Relaxed structures: WMo

In WMo, every W atom was replaced by Nb or Ta. Each began in the structure of WMo, and the atoms and the lattice relaxed within its symmetry.

TaMo (Cmmm), held on the lattice of WMo, relaxed in PBE (VASP):
{"group": "Cmmm", "cell": {"a": 3.17, "b": 4.492, "c": 4.492}, "sites": [["Mo", "2c", 0, 0.5, 0.5], ["Ta", "2a", 0, 0, 0]]}
